Relaxed structures: Nb2MoRu4Ag

Biaxial strain was applied to Nb2MoRu4Ag in the (001) plane. Positive strain is tensile. The atoms and the rest of the lattice relaxed, so that the only stress is the imposed one.

Nb2MoRu4Ag (P4/mmm), relaxed in AM05 (VASP):
{"group": "P4/mmm", "cell": {"a": 4.259, "c": 6.627}, "sites": [["Ag", "1c", 0.5, 0.5, 0], ["Mo", "1d", 0.5, 0.5, 0.5], ["Nb", "1a", 0, 0, 0], ["Nb", "1b", 0, 0, 0.5], ["Ru", "4i", 0, 0.5, 0.2624]]}

Nb2MoRu4Ag (P4/mmm), relaxed in rMS-RPBEl (VASP):
{"group": "P4/mmm", "cell": {"a": 4.346, "c": 6.471}, "sites": [["Ag", "1c", 0.5, 0.5, 0], ["Mo", "1d", 0.5, 0.5, 0.5], ["Nb", "1a", 0, 0, 0], ["Nb", "1b", 0, 0, 0.5], ["Ru", "4i", 0, 0.5, 0.2611]]}

Nb2MoRu4Ag (P4/mmm), -1% biaxial strain in the (001) plane, relaxed in r2SCAN (VASP):
{"group": "P4/mmm", "cell": {"a": 4.329, "c": 6.543}, "sites": [["Ag", "1c", 0.5, 0.5, 0], ["Mo", "1d", 0.5, 0.5, 0.5], ["Nb", "1a", 0, 0, 0], ["Nb", "1b", 0, 0, 0.5], ["Ru", "4i", 0, 0.5, 0.2617]]}

Nb2MoRu4Ag (P4/mmm), -1% biaxial strain in the (001) plane, relaxed in PBEsol (Quantum ESPRESSO):
{"group": "P4/mmm", "cell": {"a": 4.211, "c": 6.773}, "sites": [["Ag", "1c", 0.5, 0.5, 0], ["Mo", "1d", 0.5, 0.5, 0.5], ["Nb", "1a", 0, 0, 0], ["Nb", "1b", 0, 0, 0.5], ["Ru", "4i", 0, 0.5, 0.262]]}

Nb2MoRu4Ag (P4/mmm), -1% biaxial strain in the (001) plane, relaxed in rMS-RPBEl (VASP):
{"group": "P4/mmm", "cell": {"a": 4.304, "c": 6.601}, "sites": [["Ag", "1c", 0.5, 0.5, 0], ["Mo", "1d", 0.5, 0.5, 0.5], ["Nb", "1a", 0, 0, 0], ["Nb", "1b", 0, 0, 0.5], ["Ru", "4i", 0, 0.5, 0.2629]]}

Nb2MoRu4Ag (P4/mmm), -2% biaxial strain in the (001) plane, relaxed in r2SCAN (VASP):
{"group": "P4/mmm", "cell": {"a": 4.285, "c": 6.665}, "sites": [["Ag", "1c", 0.5, 0.5, 0], ["Mo", "1d", 0.5, 0.5, 0.5], ["Nb", "1a", 0, 0, 0], ["Nb", "1b", 0, 0, 0.5], ["Ru", "4i", 0, 0.5, 0.2633]]}

Nb2MoRu4Ag (P4/mmm), -2% biaxial strain in the (001) plane, relaxed in PBEsol (Quantum ESPRESSO):
{"group": "P4/mmm", "cell": {"a": 4.169, "c": 6.89}, "sites": [["Ag", "1c", 0.5, 0.5, 0], ["Mo", "1d", 0.5, 0.5, 0.5], ["Nb", "1a", 0, 0, 0], ["Nb", "1b", 0, 0, 0.5], ["Ru", "4i", 0, 0.5, 0.2607]]}

Nb2MoRu4Ag (P4/mmm), -2% biaxial strain in the (001) plane, relaxed in rMS-RPBEl (VASP):
{"group": "P4/mmm", "cell": {"a": 4.26, "c": 6.718}, "sites": [["Ag", "1c", 0.5, 0.5, 0], ["Mo", "1d", 0.5, 0.5, 0.5], ["Nb", "1a", 0, 0, 0], ["Nb", "1b", 0, 0, 0.5], ["Ru", "4i", 0, 0.5, 0.2634]]}

Nb2MoRu4Ag (P4/mmm), -3% biaxial strain in the (001) plane, relaxed in r2SCAN (VASP) (doubtful):
{"group": "P4/mmm", "cell": {"a": 4.241, "c": 6.781}, "sites": [["Ag", "1c", 0.5, 0.5, 0], ["Mo", "1d", 0.5, 0.5, 0.5], ["Nb", "1a", 0, 0, 0], ["Nb", "1b", 0, 0, 0.5], ["Ru", "4i", 0, 0.5, 0.2631]]}

Nb2MoRu4Ag (P4/mmm), -3% biaxial strain in the (001) plane, relaxed in PBEsol (Quantum ESPRESSO):
{"group": "P4/mmm", "cell": {"a": 4.126, "c": 7.024}, "sites": [["Ag", "1c", 0.5, 0.5, 0], ["Mo", "1d", 0.5, 0.5, 0.5], ["Nb", "1a", 0, 0, 0], ["Nb", "1b", 0, 0, 0.5], ["Ru", "4i", 0, 0.5, 0.2582]]}

Nb2MoRu4Ag (P4/mmm), -3% biaxial strain in the (001) plane, relaxed in AM05 (VASP):
{"group": "P4/mmm", "cell": {"a": 4.134, "c": 6.975}, "sites": [["Ag", "1c", 0.5, 0.5, 0], ["Mo", "1d", 0.5, 0.5, 0.5], ["Nb", "1a", 0, 0, 0], ["Nb", "1b", 0, 0, 0.5], ["Ru", "4i", 0, 0.5, 0.2591]]}

Nb2MoRu4Ag (P4/mmm), -3% biaxial strain in the (001) plane, relaxed in rMS-RPBEl (VASP):
{"group": "P4/mmm", "cell": {"a": 4.217, "c": 6.83}, "sites": [["Ag", "1c", 0.5, 0.5, 0], ["Mo", "1d", 0.5, 0.5, 0.5], ["Nb", "1a", 0, 0, 0], ["Nb", "1b", 0, 0, 0.5], ["Ru", "4i", 0, 0.5, 0.2628]]}

Nb2MoRu4Ag (P4/mmm), -3% biaxial strain in the (001) plane, other dimensions held, relaxed in r2SCAN (VASP):
{"group": "P4/mmm", "cell": {"a": 4.241, "c": 6.418}, "sites": [["Ag", "1c", 0.5, 0.5, 0], ["Mo", "1d", 0.5, 0.5, 0.5], ["Nb", "1a", 0, 0, 0], ["Nb", "1b", 0, 0, 0.5], ["Ru", "4i", 0, 0.5, 0.2592]]}

Nb2MoRu4Ag (P4/mmm), -3% biaxial strain in the (001) plane, other dimensions held, relaxed in PBEsol (Quantum ESPRESSO):
{"group": "P4/mmm", "cell": {"a": 4.126, "c": 6.66}, "sites": [["Ag", "1c", 0.5, 0.5, 0], ["Mo", "1d", 0.5, 0.5, 0.5], ["Nb", "1a", 0, 0, 0], ["Nb", "1b", 0, 0, 0.5], ["Ru", "4i", 0, 0.5, 0.2589]]}

Nb2MoRu4Ag (P4/mmm), -3% biaxial strain in the (001) plane, other dimensions held, relaxed in rMS-RPBEl (VASP):
{"group": "P4/mmm", "cell": {"a": 4.217, "c": 6.466}, "sites": [["Ag", "1c", 0.5, 0.5, 0], ["Mo", "1d", 0.5, 0.5, 0.5], ["Nb", "1a", 0, 0, 0], ["Nb", "1b", 0, 0, 0.5], ["Ru", "4i", 0, 0.5, 0.2596]]}
